InGa3PSb3 (R3m)

This crystal was modelled from InGa3AsSb3 (R3m; itself made from GaSb by substitution) by replacing As by P.

How was it computed?
Quantum ESPRESSO relaxed the cell in PBE, with GBRV 1.5 ultrasoft PBE pseudopotentials, cutoffs of 50 Ry for the orbitals and 400 Ry for the density, and Gaussian smearing of 0.1 eV. A copy was also relaxed with the machine-learned potential PET-OMAD-S.

Computing times, on virtual CPUs of a shared server
Method | k-points | One run
PBE (Quantum ESPRESSO) | 6×6×6 | 3.3 min on 8 CPUs
r2SCAN (VASP) | 6×6×6 | not given
PET-OMAD-S | n/a | under 1 s on 1 CPU
One run is the wall time to compute the 8-atom cell from scratch, at fixed geometry with those k-points, plus any analysis of its bands, orbitals and charges, which differs between methods.

The density of states is a broadened average over interpolated bands, and can be 20% or more from the value at the Fermi level itself. The orbitals' densities at the program's own Fermi level add up to more than the PBE density of states. Two such values in three are over 10% too low, and some by half. The formation energy's elemental references include orthorhombic P.

What does the calculation predict?
Property | Method and value
Formation energy (eV/atom) | PBE gives −0.153, PET-OMAD-S gives −0.124
Volume per atom (Å³) | PBE gives 28.87, PET-OMAD-S gives 27.61
Bulk modulus (GPa) | PET-OMAD-S gives 52
Density of states at E_F (states/eV per atom) | PBE gives 0.03

It has no band gap in PBE.

What is known of its stability?
At 0 K, PET-OMAD-S finds no imaginary vibration in a supercell of 64 atoms.

Where are the atoms?
data_InGa3PSb3
_symmetry_space_group_name_H-M 'R3m'
_symmetry_Int_Tables_number 160
_cell_length_a 8.662
_cell_length_b 8.662
_cell_length_c 10.665
_cell_angle_alpha 90
_cell_angle_beta 90
_cell_angle_gamma 120
loop_
_atom_site_label
_atom_site_fract_x
_atom_site_fract_y
_atom_site_fract_z
Ga1 0.3516 0.1758 0.1624
P1 0 0 0.759
In1 0 0 0.5147
Sb1 0.1614 0.3227 0.0797